Relaxed structures: Ni2SbAs

Films of Ni2SbAs with (11-20) faces were cut to different thicknesses. Each has the bulk's composition, and bare surfaces. The in-plane lattice was held at the bulk's, and all atoms relaxed.

The (11-20) surface of Ni2SbAs (P-6m2), 5.6 Å film, relaxed in PBEsol:
12
Lattice="5.0219 0 0 0 6.516 0 0 0 16.7619" pbc="T T F"
Sb 0 3.292 6.34
As 2.511 0.994 6.623
Ni 1.313 5.419 6.751
Ni 3.709 5.419 6.751
Sb 0 0.132 8.381
Ni 1.294 2.226 8.381
Ni 3.728 2.226 8.381
As 2.511 4.263 8.381
Ni 1.313 5.419 10.011
Ni 3.709 5.419 10.011
As 2.511 0.994 10.139
Sb 0 3.292 10.422

The (11-20) surface of Ni2SbAs (P-6m2), 7.5 Å film, relaxed in PBEsol:
16
Lattice="5.0219 0 0 0 6.516 0 0 0 18.6428" pbc="T T F"
Sb 0 3.31 6.325
As 2.511 0.933 6.594
Ni 1.304 5.418 6.763
Ni 3.718 5.418 6.763
Ni 1.3 2.209 8.291
Ni 3.721 2.209 8.291
As 2.511 4.329 8.411
Sb 0 0.065 8.454
As 2.511 1.071 10.232
Sb 0 3.323 10.189
Ni 1.3 5.467 10.352
Ni 3.721 5.467 10.352
Ni 1.304 2.16 11.88
Ni 3.718 2.16 11.88
As 2.511 4.191 12.049
Sb 0 0.052 12.318

The (11-20) surface of Ni2SbAs (P-6m2), 9.4 Å film, relaxed in PBEsol:
20
Lattice="5.0219 0 0 0 6.516 0 0 0 20.5238" pbc="T T F"
Sb 0 3.298 6.35
As 2.511 0.923 6.615
Ni 1.303 5.403 6.795
Ni 3.719 5.403 6.795
Ni 1.302 2.216 8.335
Ni 3.72 2.216 8.335
Sb 0 0.096 8.429
As 2.511 4.291 8.411
As 2.511 1.132 10.262
Sb 0 3.272 10.262
Ni 1.314 5.445 10.262
Ni 3.708 5.445 10.262
Sb 0 0.096 12.095
As 2.511 4.291 12.112
Ni 1.302 2.216 12.188
Ni 3.72 2.216 12.188
Ni 1.303 5.403 13.728
Ni 3.719 5.403 13.728
As 2.511 0.923 13.909
Sb 0 3.298 14.173

The (11-20) surface of Ni2SbAs (P-6m2), 11.3 Å film, relaxed in PBEsol:
24
Lattice="5.0219 0 0 0 6.516 0 0 0 22.4047" pbc="T T F"
Sb 0 3.292 6.326
As 2.511 0.926 6.595
Ni 1.305 5.402 6.762
Ni 3.717 5.402 6.762
Ni 1.301 2.206 8.313
Ni 3.721 2.206 8.313
Sb 0 0.069 8.429
As 2.511 4.31 8.408
Sb 0 3.272 10.235
As 2.511 1.119 10.254
Ni 1.31 5.446 10.29
Ni 3.712 5.446 10.29
Ni 1.31 2.188 12.114
Ni 3.712 2.188 12.114
Sb 0 0.014 12.169
As 2.511 4.377 12.151
As 2.511 1.052 13.997
Sb 0 3.327 13.976
Ni 1.301 5.464 14.092
Ni 3.721 5.464 14.092
Ni 1.305 2.144 15.643
Ni 3.717 2.144 15.643
As 2.511 4.184 15.81
Sb 0 0.034 16.078
